Relaxed structures: NaGaSe2

One point defect at a time was put into NaGaSe2: Ga vacancy; Na-on-Ga antisite; Se vacancy. The perfect cell has 32 atoms. Its lattice was held, and the atoms relaxed.

NaGaSe2 (I4/mcm), relaxed in r2SCAN (VASP):
{"group": "I4/mcm", "cell": {"a": 7.6, "c": 6.386}, "sites": [["Ga", "4b", 0, 0.5, 0.25], ["Na", "4a", 0, 0, 0.25], ["Se", "8h", 0.1708, 0.3292, 0.5]]}

A neutral Ga vacancy in NaGaSe2 (I4/mcm), 32-atom cell, spin-polarized, relaxed in r2SCAN (VASP):
{"group": "I-4m2", "cell": {"a": 10.747, "c": 12.772}, "sites": [["Ga", "2a", 0, 0, 0], ["Ga", "2c", 0, 0.5, 0.25], ["Ga", "2d", 0, 0.5, 0.75], ["Ga", "4e", 0, 0, 0.2491], ["Ga", "4f", 0, 0.5, 0.0011], ["Na", "8g", 0.2397, 0.2397, 0.5], ["Na", "8h", 0.248, 0.252, 0.25], ["Se", "8i", 0, 0.168, 0.628], ["Se", "8i", 0, 0.1713, 0.1242], ["Se", "8i", 0, 0.3289, 0.3747], ["Se", "8i", 0, 0.3294, 0.8743]]}

A neutral Ga vacancy in NaGaSe2 (I4/mcm), 32-atom cell, spin-polarized, relaxed in PBEsol (GPAW) (doubtful):
{"group": "I-4m2", "cell": {"a": 10.633, "c": 12.698}, "sites": [["Ga", "2a", 0, 0, 0], ["Ga", "2c", 0, 0.5, 0.25], ["Ga", "2d", 0, 0.5, 0.75], ["Ga", "4e", 0, 0, 0.2505], ["Ga", "4f", 0, 0.5, 0.0021], ["Na", "8g", 0.2367, 0.2367, 0.5], ["Na", "8h", 0.2494, 0.2506, 0.75], ["Se", "8i", 0, 0.1754, 0.1235], ["Se", "8i", 0, 0.1795, 0.6352], ["Se", "8i", 0, 0.3239, 0.3739], ["Se", "8i", 0, 0.3258, 0.8743]]}

A neutral Na-on-Ga antisite in NaGaSe2 (I4/mcm), 32-atom cell, spin-polarized, relaxed in r2SCAN (VASP):
{"group": "I-4m2", "cell": {"a": 10.747, "c": 12.772}, "sites": [["Ga", "2a", 0, 0, 0], ["Ga", "2c", 0, 0.5, 0.25], ["Ga", "2d", 0, 0.5, 0.75], ["Ga", "4e", 0, 0, 0.2476], ["Ga", "4f", 0, 0.5, 0.0034], ["Na", "2b", 0, 0, 0.5], ["Na", "8g", 0.2472, 0.2472, 0.5], ["Na", "8h", 0.2491, 0.2509, 0.75], ["Se", "8i", 0, 0.1724, 0.1219], ["Se", "8i", 0, 0.1845, 0.6472], ["Se", "8i", 0, 0.3276, 0.3739], ["Se", "8i", 0, 0.3316, 0.8761]]}

A neutral Na-on-Ga antisite in NaGaSe2 (I4/mcm), 32-atom cell, spin-polarized, relaxed in PBEsol (GPAW) (doubtful):
{"group": "I-4m2", "cell": {"a": 10.633, "c": 12.698}, "sites": [["Ga", "2a", 0, 0, 0], ["Ga", "2c", 0, 0.5, 0.25], ["Ga", "2d", 0, 0.5, 0.75], ["Ga", "4e", 0, 0, 0.2485], ["Ga", "4f", 0, 0.5, 0.0036], ["Na", "2b", 0, 0, 0.5], ["Na", "8g", 0.2458, 0.2458, 0.5], ["Na", "8h", 0.2495, 0.2505, 0.75], ["Se", "8i", 0, 0.1764, 0.1222], ["Se", "8i", 0, 0.1896, 0.6467], ["Se", "8i", 0, 0.323, 0.3732], ["Se", "8i", 0, 0.3271, 0.8765]]}

A neutral Se vacancy in NaGaSe2 (I4/mcm), 32-atom cell, relaxed in r2SCAN (VASP):
{"group": "Imm2", "cell": {"a": 10.747, "b": 12.772, "c": 10.747}, "sites": [["Ga", "4d", 0, 0.1013, 0.4937], ["Ga", "4d", 0, 0.1251, 0.0074], ["Ga", "4d", 0, 0.3681, 0.4933], ["Ga", "4d", 0, 0.3743, 0.0004], ["Na", "8e", 0.234, 0.3705, 0.7462], ["Na", "8e", 0.2467, 0.1246, 0.7494], ["Se", "2a", 0, 0, 0.693], ["Se", "2b", 0, 0.5, 0.3275], ["Se", "2b", 0, 0.5, 0.6619], ["Se", "4c", 0.1708, 0, 0.0166], ["Se", "4c", 0.1708, 0.5, 0.9966], ["Se", "4d", 0, 0.247, 0.8326], ["Se", "4d", 0, 0.252, 0.1744], ["Se", "8e", 0.1673, 0.239, 0.495]]}

A neutral Se vacancy in NaGaSe2 (I4/mcm), 32-atom cell, relaxed in PBEsol (GPAW):
{"group": "Imm2", "cell": {"a": 10.633, "b": 12.698, "c": 10.633}, "sites": [["Ga", "4d", 0, 0.1257, 0.9994], ["Ga", "4d", 0, 0.1317, 0.4937], ["Ga", "4d", 0, 0.3749, 0.0056], ["Ga", "4d", 0, 0.3981, 0.4943], ["Na", "8e", 0.2382, 0.1298, 0.7464], ["Na", "8e", 0.2467, 0.3761, 0.7503], ["Se", "2a", 0, 0, 0.3237], ["Se", "2a", 0, 0, 0.6656], ["Se", "2b", 0, 0.5, 0.6977], ["Se", "4c", 0.1749, 0.5, 0.0154], ["Se", "4c", 0.1752, 0, 0.9966], ["Se", "4d", 0, 0.2479, 0.1776], ["Se", "4d", 0, 0.2529, 0.8274], ["Se", "8e", 0.171, 0.2612, 0.4953]]}
